Relaxed structures: In4S5Se

Hydrostatic pressure was applied to In4S5Se. The atoms and the lattice relaxed at each pressure.

In4S5Se (C2), at 1 GPa, relaxed in PBE (GPAW):
{"group": "C2", "cell": {"a": 11.604, "b": 6.666, "c": 7.164, "beta": 123.59}, "sites": [["In", "4c", 0.1039, 0.7474, 0.3204], ["In", "4c", 0.1114, 0.2559, 0.8125], ["S", "2b", 0, 0.9509, 0.5], ["S", "4c", 0.1477, 0.5993, 0.0019], ["S", "4c", 0.1488, 0.3962, 0.4979], ["Se", "2a", 0, 0.0515, 0]]}

In4S5Se (C2), at 2 GPa, relaxed in PBE (GPAW):
{"group": "C2", "cell": {"a": 11.559, "b": 6.642, "c": 7.126, "beta": 123.65}, "sites": [["In", "4c", 0.1042, 0.7473, 0.3212], ["In", "4c", 0.1116, 0.2559, 0.8132], ["S", "2b", 0, 0.951, 0.5], ["S", "4c", 0.1477, 0.5993, 0.0021], ["S", "4c", 0.1487, 0.3961, 0.4978], ["Se", "2a", 0, 0.0517, 0]]}

In4S5Se (C2), at 4 GPa, relaxed in PBE (GPAW):
{"group": "C2", "cell": {"a": 11.479, "b": 6.6, "c": 7.058, "beta": 123.76}, "sites": [["In", "4c", 0.1048, 0.7473, 0.3227], ["In", "4c", 0.112, 0.2559, 0.8147], ["S", "2b", 0, 0.9511, 0.5], ["S", "4c", 0.1475, 0.5994, 0.0025], ["S", "4c", 0.1487, 0.396, 0.4978], ["Se", "2a", 0, 0.0518, 0]]}
